Relaxed structures: Ca2Ga2O5

In Ca2Ga2O5, one Ca atom in 8 was replaced by Mn, Cd or Pb. All runs used one cell of 36 atoms, in which the atoms and the lattice relaxed.

Ca2Ga2O5 (Ima2), relaxed in HSEsol:
{"group": "Ima2", "cell": {"a": 14.44, "b": 5.531, "c": 5.311}, "sites": [["Ca", "8c", 0.1068, 0.5283, 0.9973], ["Ga", "4a", 0, 0, 0.9851], ["Ga", "4b", 0.25, 0.0709, 0.0322], ["O", "4b", 0.25, 0.1238, 0.3819], ["O", "8c", 0.0143, 0.2457, 0.2368], ["O", "8c", 0.1409, 0.5703, 0.454]]}

Mn substituting for Ca in Ca2Ga2O5 (Ima2), 1 in 8, spin-polarized, relaxed in HSE06:
36
Lattice="0.0258 5.5685 5.3722 0.0042 -5.5491 5.352 7.252 2.7886 -2.6557" pbc="T T T"
O 5.165 2.449 -0.262
Ca 1.55 0.149 -0.059
Ca 5.672 0.197 0.033
O 7.077 4.122 1.32
O 3.63 -2.064 2.061
O 3.645 3.466 2.053
O 2.055 0.397 2.33
O 5.23 5.962 2.442
O 5.202 0.405 2.531
Ga 0.087 0.01 2.607
Ga 7.256 5.564 2.622
Ca 1.578 2.607 2.679
Ca 5.778 2.637 2.653
Ga 3.595 -0.365 2.892
Ga 3.662 5.153 2.868
O 0.143 -1.446 3.847
O 0.258 4.122 3.882
O 7.063 -1.262 4.015
O 7.054 4.267 4.024
O 3.644 4.833 4.73
O 3.481 -0.613 4.781
O 2.041 -3.182 5.07
O 5.245 2.368 5.125
O 2.091 2.299 5.191
Ga 0.054 -2.754 5.27
Ga 7.228 2.792 5.309
Ca 5.67 0.128 5.376
Ga 3.578 -2.347 5.534
Mn 1.664 0.262 5.616
Ga 3.665 3.153 5.569
O 0.355 -1.262 6.506
O 0.224 4.212 6.567
O 7.052 4.108 6.699
O 2.104 0.428 7.792
Ca 1.568 2.641 8.009
Ca 5.719 2.667 8.108

Mn substituting for Ca in Ca2Ga2O5 (Ima2), 1 in 8, spin-polarized, relaxed in PBEsol:
36
Lattice="0.0258 5.5653 5.3658 0.0041 -5.5457 5.3454 7.2153 2.787 -2.6523" pbc="T T T"
O 5.149 2.439 -0.277
Ca 1.541 0.148 -0.063
Ca 5.63 0.195 0.05
O 7.013 4.117 1.325
O 3.611 -2.075 2.065
O 3.631 3.45 2.06
O 2.046 0.412 2.302
O 5.198 5.984 2.421
O 5.182 0.422 2.509
Ga 0.082 0.011 2.609
Ga 7.22 5.557 2.624
Ca 1.573 2.6 2.679
Ca 5.762 2.64 2.659
Ga 3.578 -0.36 2.885
Ga 3.644 5.148 2.865
O 0.14 -1.461 3.828
O 0.273 4.107 3.867
O 7.019 -1.233 4.029
O 6.983 4.293 4.049
O 3.618 4.829 4.733
O 3.461 -0.597 4.785
O 2.032 -3.194 5.036
O 5.222 2.34 5.09
O 2.074 2.256 5.182
Ga 0.053 -2.748 5.265
Ga 7.195 2.793 5.305
Ca 5.632 0.119 5.393
Ga 3.56 -2.348 5.526
Mn 1.691 0.251 5.637
Ga 3.647 3.136 5.559
O 0.398 -1.229 6.475
O 0.238 4.222 6.548
O 7 4.088 6.712
O 2.087 0.447 7.778
Ca 1.555 2.648 7.996
Ca 5.687 2.668 8.109

Mn substituting for Ca in Ca2Ga2O5 (Ima2), 1 in 8, spin-polarized, relaxed in r2SCAN:
36
Lattice="0.0237 5.5602 5.3617 0.0046 -5.5446 5.3454 7.2461 2.7846 -2.6536" pbc="T T T"
O 5.168 2.447 -0.261
Ca 1.549 0.144 -0.059
Ca 5.67 0.192 0.024
O 7.061 4.131 1.302
O 3.627 -2.067 2.062
O 3.642 3.457 2.053
O 2.054 0.399 2.32
O 5.224 5.957 2.438
O 5.204 0.403 2.533
Ga 0.084 0.011 2.602
Ca 5.773 2.638 2.644
Ga 7.25 5.554 2.614
Ca 1.574 2.61 2.671
Ga 3.592 -0.364 2.887
Ga 3.656 5.148 2.862
O 0.152 -1.426 3.86
O 0.258 4.132 3.89
O 7.058 -1.277 3.997
O 7.044 4.247 4.005
O 3.638 4.825 4.725
O 3.473 -0.609 4.778
O 2.04 -3.183 5.057
O 5.242 2.361 5.117
O 2.084 2.283 5.179
Ga 0.052 -2.753 5.262
Ga 7.225 2.787 5.299
Ca 5.663 0.12 5.355
Ga 3.577 -2.349 5.526
Mn 1.658 0.243 5.6
Ga 3.658 3.14 5.557
O 0.359 -1.279 6.512
O 0.224 4.189 6.569
O 7.04 4.116 6.675
O 2.094 0.424 7.78
Ca 1.565 2.643 7.994
Ca 5.715 2.663 8.082

Mn substituting for Ca in Ca2Ga2O5 (Ima2), 1 in 8, spin-polarized, relaxed in r2SCAN+rVV10:
36
Lattice="0.0211 5.5444 5.3416 0.0046 -5.5331 5.3297 7.2194 2.7772 -2.6475" pbc="T T T"
O 5.158 2.437 -0.258
Ca 1.544 0.142 -0.053
Ca 5.651 0.187 0.023
O 7.027 4.126 1.291
O 3.627 3.444 2.049
O 3.614 -2.067 2.057
O 2.046 0.402 2.31
O 5.201 5.945 2.424
O 5.188 0.403 2.518
Ga 0.075 0.012 2.593
Ca 5.745 2.633 2.638
Ga 7.223 5.537 2.603
Ca 1.567 2.605 2.664
Ga 3.636 5.138 2.849
Ga 3.579 -0.363 2.876
O 0.173 -1.404 3.866
O 0.258 4.131 3.888
O 7.027 -1.285 3.976
O 7.01 4.225 3.983
O 3.623 4.814 4.711
O 3.462 -0.609 4.764
O 2.036 -3.182 5.038
O 5.223 2.351 5.097
Ga 0.05 -2.749 5.247
O 2.07 2.269 5.152
Ca 5.643 0.12 5.333
Ga 7.207 2.778 5.278
Ga 3.567 -2.348 5.51
Ga 3.64 3.126 5.535
Mn 1.633 0.225 5.552
O 0.356 -1.294 6.505
O 7.008 4.113 6.643
O 0.224 4.166 6.558
O 2.076 0.42 7.749
Ca 1.558 2.634 7.969
Ca 5.694 2.651 8.043

Mn substituting for Ca in Ca2Ga2O5 (Ima2), 1 in 8, spin-polarized, relaxed in HSEsol:
36
Lattice="0.0237 5.5219 5.3208 0.0042 -5.5088 5.3071 7.1728 2.7671 -2.6346" pbc="T T T"
O 5.126 2.429 -0.259
Ca 1.53 0.148 -0.047
Ca 5.618 0.192 0.024
O 6.99 4.105 1.293
O 3.591 -2.053 2.046
O 3.605 3.434 2.037
O 2.03 0.396 2.305
O 5.172 5.917 2.416
O 5.155 0.402 2.508
Ga 0.069 0.01 2.581
Ca 5.715 2.619 2.632
Ga 7.181 5.517 2.594
Ca 1.554 2.587 2.653
Ga 3.615 5.113 2.839
Ga 3.556 -0.364 2.866
O 0.159 -1.409 3.839
O 0.257 4.108 3.866
O 6.983 -1.272 3.965
O 6.974 4.213 3.971
O 3.443 -0.609 4.741
O 3.601 4.794 4.688
O 2.021 -3.164 5.019
O 2.059 2.27 5.134
O 5.192 2.347 5.079
Ga 0.046 -2.736 5.224
Ca 5.613 0.128 5.319
Ga 7.163 2.768 5.259
Ga 3.545 -2.333 5.487
Mn 1.628 0.239 5.54
Ga 3.619 3.123 5.515
O 0.351 -1.281 6.47
O 0.222 4.154 6.525
O 6.97 4.091 6.622
O 2.066 0.419 7.714
Ca 1.547 2.619 7.941
Ca 5.662 2.637 8.016

Cd substituting for Ca in Ca2Ga2O5 (Ima2), 1 in 8, relaxed in HSE06:
36
Lattice="0.0004 5.5759 5.3722 0.0046 -5.5736 5.3698 7.2532 2.7841 -2.6815" pbc="T T T"
O 5.191 2.408 -0.252
Ca 1.554 0.153 -0.038
Ca 5.691 0.173 0.008
O 7.037 4.157 1.271
O 3.632 -2.09 2.046
O 3.629 3.478 2.043
O 2.057 0.403 2.363
O 5.197 5.97 2.433
O 5.209 0.401 2.463
Ga 0.041 0.01 2.606
Ga 7.243 5.564 2.611
Ca 1.557 2.622 2.685
Ca 5.74 2.636 2.661
Ga 3.615 -0.385 2.849
Ga 3.63 5.166 2.864
O 0.219 -1.374 3.937
O 0.214 4.182 3.941
O 7.046 -1.342 3.974
O 7.02 4.232 3.987
O 3.578 -0.684 4.729
O 3.629 4.849 4.732
O 2.045 -3.194 5.105
O 2.053 2.349 5.145
O 5.217 2.371 5.122
Ga 0.026 -2.784 5.289
Ga 7.245 2.788 5.302
Ca 5.688 0.145 5.365
Cd 1.595 0.152 5.431
Ga 3.609 -2.39 5.545
Ga 3.64 3.159 5.552
O 0.264 -1.376 6.611
O 0.203 4.174 6.625
O 7.029 4.145 6.66
O 2.049 0.4 7.862
Ca 1.553 2.63 8.035
Ca 5.702 2.631 8.074

Cd substituting for Ca in Ca2Ga2O5 (Ima2), 1 in 8, relaxed in PBEsol:
36
Lattice="-0.0023 5.5763 5.3646 0.0049 -5.5751 5.3634 7.2135 2.7828 -2.6799" pbc="T T T"
O 5.169 2.387 -0.267
Ca 1.545 0.15 -0.029
Ca 5.656 0.167 0.012
O 6.971 4.16 1.268
O 3.611 -2.102 2.048
O 3.61 3.464 2.049
O 2.046 0.422 2.337
O 5.186 0.418 2.433
O 5.166 5.99 2.409
Ga 0.034 0.012 2.607
Ga 7.202 5.561 2.612
Ca 1.547 2.622 2.689
Ca 5.712 2.638 2.664
Ga 3.597 -0.382 2.838
Ga 3.607 5.166 2.855
O 0.225 4.193 3.95
O 0.243 -1.359 3.95
O 6.989 -1.344 3.973
O 6.956 4.236 3.99
O 3.569 -0.678 4.725
O 3.604 4.858 4.732
O 2.033 -3.213 5.076
O 2.032 2.329 5.115
O 5.188 2.352 5.092
Ga 0.022 -2.786 5.287
Ga 7.208 2.788 5.297
Cd 1.588 0.138 5.423
Ca 5.656 0.145 5.365
Ga 3.591 -2.396 5.535
Ga 3.616 3.153 5.538
O 0.275 -1.392 6.62
O 0.214 4.165 6.631
O 6.971 4.143 6.655
O 2.031 0.417 7.833
Ca 1.543 2.635 8.032
Ca 5.668 2.631 8.066

Cd substituting for Ca in Ca2Ga2O5 (Ima2), 1 in 8, relaxed in r2SCAN:
36
Lattice="-0.0006 5.5702 5.3608 0.0043 -5.5702 5.3608 7.255 2.7819 -2.6779" pbc="T T T"
O 5.197 2.405 -0.247
Ca 1.555 0.148 -0.038
Ca 5.691 0.166 -0.003
O 7.034 4.163 1.259
O 3.632 -2.092 2.046
O 3.63 3.471 2.043
O 2.057 0.403 2.358
O 5.2 5.965 2.431
O 5.214 0.399 2.456
Ga 0.038 0.011 2.601
Ca 5.738 2.638 2.649
Ga 7.246 5.558 2.604
Ca 1.558 2.626 2.676
Ga 3.617 -0.383 2.843
Ga 3.628 5.163 2.856
O 0.229 -1.358 3.946
O 0.212 4.19 3.945
O 7.046 -1.355 3.957
O 7.021 4.216 3.97
O 3.583 -0.681 4.723
O 3.628 4.848 4.726
O 2.045 -3.192 5.095
O 2.049 2.347 5.132
O 5.219 2.37 5.114
Ga 0.023 -2.783 5.28
Ca 5.69 0.141 5.345
Ga 7.248 2.784 5.29
Cd 1.588 0.14 5.41
Ga 3.611 -2.391 5.534
Ga 3.638 3.154 5.54
O 0.255 -1.395 6.616
O 0.203 4.158 6.625
O 7.029 4.151 6.638
O 2.044 0.396 7.844
Ca 1.554 2.631 8.018
Ca 5.703 2.632 8.047

Cd substituting for Ca in Ca2Ga2O5 (Ima2), 1 in 8, relaxed in r2SCAN+rVV10:
36
Lattice="-0.0012 5.5553 5.3422 0.0044 -5.5552 5.3421 7.2357 2.7739 -2.6689" pbc="T T T"
O 5.187 2.396 -0.246
Ca 1.551 0.146 -0.038
Ca 5.676 0.162 -0.005
O 7.011 4.152 1.254
O 3.623 -2.09 2.044
O 3.62 3.459 2.04
O 2.051 0.405 2.347
O 5.203 0.4 2.444
O 5.187 5.951 2.421
Ga 0.036 0.011 2.591
Ca 5.721 2.633 2.64
Ga 7.227 5.543 2.595
Ca 1.553 2.621 2.666
Ga 3.608 -0.379 2.833
Ga 3.617 5.152 2.846
O 0.236 -1.35 3.937
O 7.024 -1.353 3.943
O 0.214 4.181 3.934
O 6.997 4.204 3.956
O 3.576 -0.677 4.71
O 3.617 4.838 4.714
O 2.039 -3.186 5.075
O 2.04 2.338 5.112
O 5.205 2.361 5.094
Ga 0.022 -2.776 5.262
Ca 5.675 0.138 5.326
Ga 7.229 2.777 5.27
Cd 1.582 0.135 5.386
Ga 3.603 -2.387 5.515
Ga 3.626 3.142 5.52
O 0.256 -1.395 6.596
O 0.206 4.144 6.605
O 7.006 4.141 6.614
O 2.036 0.397 7.813
Ca 1.55 2.627 7.99
Ca 5.688 2.626 8.016

Cd substituting for Ca in Ca2Ga2O5 (Ima2), 1 in 8, relaxed in HSEsol:
36
Lattice="-0.0004 5.5296 5.32 0.0047 -5.5292 5.3196 7.184 2.7613 -2.6569" pbc="T T T"
O 5.15 2.388 -0.247
Ca 1.536 0.152 -0.035
Ca 5.639 0.168 0
O 6.965 4.131 1.251
O 3.598 -2.077 2.032
O 3.593 3.444 2.029
O 2.035 0.401 2.336
O 5.167 0.397 2.438
O 5.151 5.921 2.41
Ga 0.034 0.011 2.58
Ca 5.686 2.616 2.634
Ga 7.175 5.517 2.585
Ca 1.538 2.6 2.658
Ga 3.582 -0.382 2.823
Ga 3.592 5.123 2.836
O 0.229 -1.346 3.916
O 6.977 -1.342 3.929
O 0.212 4.159 3.914
O 6.95 4.188 3.942
O 3.544 -0.675 4.689
O 3.592 4.811 4.69
O 2.024 -3.17 5.052
O 2.026 2.324 5.093
O 5.17 2.351 5.072
Ga 0.023 -2.761 5.239
Ga 7.18 2.765 5.249
Ca 5.639 0.144 5.307
Cd 1.572 0.143 5.37
Ga 3.576 -2.371 5.493
Ga 3.601 3.131 5.499
O 0.26 -1.381 6.561
O 0.202 4.128 6.573
O 6.96 4.12 6.589
O 2.023 0.395 7.778
Ca 1.535 2.609 7.959
Ca 5.652 2.608 7.987

Pb substituting for Ca in Ca2Ga2O5 (Ima2), 1 in 8, relaxed in HSE06:
36
Lattice="-0.0227 5.5996 5.3936 -0.0029 -5.6009 5.3949 7.3324 2.7876 -2.7147" pbc="T T T"
O 5.271 2.365 -0.224
Ca 1.564 0.163 -0.064
Ca 5.769 0.152 -0.024
O 7.114 4.166 1.258
O 3.648 3.521 2.029
O 2.084 0.38 2.439
O 5.252 0.391 2.372
O 5.23 5.982 2.451
Ga 0 -0.007 2.612
Ga 7.282 -0.022 2.605
Ca 5.751 2.626 2.645
Ga 7.299 5.61 2.601
Ca 1.555 2.637 2.653
Ga 3.684 -0.421 2.8
Ga 3.65 5.194 2.895
O 0.175 -1.411 3.951
O 7.128 -1.401 3.959
O 0.126 4.229 3.977
O 7.123 4.224 3.971
O 3.854 -0.813 4.627
O 3.671 4.918 4.766
O 5.215 2.402 5.095
O 2.033 2.519 5.09
O 2.057 -3.174 5.168
Ga 7.256 2.79 5.318
Pb 1.65 0.155 5.396
Ca 5.769 0.157 5.38
Ga 3.655 3.219 5.547
Ga 3.679 -2.431 5.55
O 0.114 -1.457 6.707
O 0.18 4.185 6.666
O 7.065 4.158 6.667
O 3.634 3.464 7.413
O 2.025 0.391 8.032
Ca 1.541 2.648 8.117
Ca 5.719 2.629 8.11

Pb substituting for Ca in Ca2Ga2O5 (Ima2), 1 in 8, relaxed in PBEsol:
36
Lattice="-0.0218 5.5984 5.3832 -0.0039 -5.6021 5.387 7.2953 2.7894 -2.7108" pbc="T T T"
O 5.246 2.349 -0.25
Ca 1.554 0.16 -0.056
Ca 5.74 0.151 -0.018
O 7.054 4.165 1.26
O 3.631 3.505 2.035
O 2.068 0.398 2.416
O 5.227 0.412 2.352
O 5.204 6.001 2.421
Ga -0.001 -0.005 2.612
Ga 7.25 -0.023 2.605
Ca 5.729 2.63 2.649
Ga 7.26 5.607 2.599
Ca 1.548 2.637 2.658
Ga 3.664 -0.417 2.789
Ga 3.634 5.194 2.886
O 0.184 -1.411 3.949
O 7.077 -1.396 3.961
O 0.141 4.234 3.978
O 7.065 4.237 3.977
O 3.834 -0.803 4.627
O 3.65 4.932 4.766
O 2.039 -3.19 5.142
O 5.191 2.385 5.062
O 2.021 2.506 5.058
Ga 7.224 2.791 5.311
Pb 1.656 0.143 5.393
Ca 5.742 0.159 5.376
Ga 3.659 -2.439 5.54
Ga 3.639 3.217 5.533
O 0.129 -1.468 6.708
O 0.197 4.179 6.661
O 7.013 4.151 6.666
O 3.616 3.452 7.408
O 2.009 0.405 8.008
Ca 5.691 2.63 8.1
Ca 1.533 2.65 8.102

Pb substituting for Ca in Ca2Ga2O5 (Ima2), 1 in 8, relaxed in r2SCAN:
36
Lattice="-0.025 5.5919 5.3846 -0.0033 -5.5948 5.3876 7.3349 2.7833 -2.7128" pbc="T T T"
O 5.276 2.359 -0.22
Ca 1.564 0.154 -0.067
Ca 5.773 0.144 -0.031
O 7.112 4.161 1.254
O 3.646 3.513 2.029
O 2.082 0.38 2.431
O 5.257 0.391 2.367
O 5.23 5.973 2.445
Ga -0.001 -0.005 2.609
Ga 7.286 -0.024 2.599
Ca 1.554 2.64 2.646
Ca 5.755 2.63 2.633
Ga 7.298 5.6 2.594
Ga 3.685 -0.42 2.788
Ga 3.649 5.189 2.892
O 0.18 -1.407 3.949
O 7.125 -1.397 3.955
O 0.12 4.225 3.972
O 7.12 4.223 3.968
O 3.856 -0.821 4.614
O 3.67 4.917 4.764
O 5.214 2.395 5.08
O 2.026 2.523 5.08
O 2.052 -3.172 5.164
Ga 7.257 2.786 5.307
Pb 1.666 0.143 5.388
Ca 5.77 0.15 5.363
Ga 3.679 -2.439 5.542
Ga 3.654 3.211 5.534
O 0.117 -1.454 6.698
O 7.06 4.15 6.658
O 0.178 4.179 6.658
O 3.633 3.453 7.401
O 2.018 0.388 8.033
Ca 5.717 2.63 8.092
Ca 1.54 2.65 8.097

Pb substituting for Ca in Ca2Ga2O5 (Ima2), 1 in 8, relaxed in r2SCAN+rVV10:
36
Lattice="-0.0259 5.5756 5.3661 -0.0029 -5.5787 5.3694 7.3143 2.7745 -2.7041" pbc="T T T"
O 5.264 2.348 -0.221
Ca 1.558 0.151 -0.066
Ca 5.759 0.14 -0.035
O 7.089 4.149 1.248
O 3.636 3.5 2.025
O 2.075 0.382 2.418
O 5.244 0.394 2.356
O 5.215 5.957 2.434
Ga 0.001 -0.004 2.601
Ga 7.264 -0.024 2.59
Ca 1.548 2.636 2.636
Ca 5.74 2.626 2.622
Ga 7.28 5.581 2.584
Ga 3.675 -0.416 2.775
Ga 3.637 5.176 2.884
O 0.186 -1.398 3.939
O 7.101 -1.396 3.94
O 0.12 4.216 3.961
O 7.096 4.207 3.952
O 3.846 -0.82 4.598
O 3.659 4.907 4.754
O 2.042 -3.165 5.146
O 5.199 2.383 5.057
O 2.016 2.516 5.058
Ca 5.751 0.146 5.347
Ga 7.236 2.777 5.288
Pb 1.666 0.137 5.371
Ga 3.669 -2.438 5.523
Ga 3.643 3.199 5.515
O 7.033 4.139 6.633
O 0.181 4.163 6.639
O 0.121 -1.451 6.677
O 3.621 3.437 7.379
O 2.008 0.388 8.01
Ca 1.535 2.645 8.07
Ca 5.7 2.624 8.064

Pb substituting for Ca in Ca2Ga2O5 (Ima2), 1 in 8, relaxed in HSEsol:
36
Lattice="-0.0232 5.5524 5.3439 -0.0032 -5.5549 5.3465 7.2648 2.7645 -2.691" pbc="T T T"
O 5.228 2.343 -0.222
Ca 1.545 0.159 -0.063
Ca 5.721 0.147 -0.03
O 7.047 4.132 1.245
O 3.613 3.49 2.013
O 5.209 0.39 2.346
O 2.059 0.377 2.415
O 5.185 5.932 2.426
Ga -0.002 -0.006 2.588
Ga 7.215 -0.022 2.58
Ca 1.536 2.617 2.627
Ca 5.701 2.608 2.618
Ga 7.233 5.561 2.576
Ga 3.651 -0.417 2.77
Ga 3.614 5.152 2.87
O 0.178 -1.393 3.921
O 7.058 -1.39 3.923
O 0.123 4.199 3.945
O 7.056 4.187 3.933
O 3.822 -0.809 4.582
O 3.636 4.882 4.728
O 5.17 2.38 5.042
O 2.007 2.499 5.038
O 2.03 -3.148 5.122
Pb 1.637 0.146 5.343
Ca 5.717 0.155 5.33
Ga 7.193 2.767 5.267
Ga 3.644 -2.415 5.501
Ga 3.62 3.19 5.494
O 0.117 -1.448 6.65
O 0.18 4.144 6.611
O 6.994 4.125 6.605
O 3.599 3.429 7.347
O 1.996 0.387 7.967
Ca 1.523 2.629 8.042
Ca 5.668 2.609 8.032
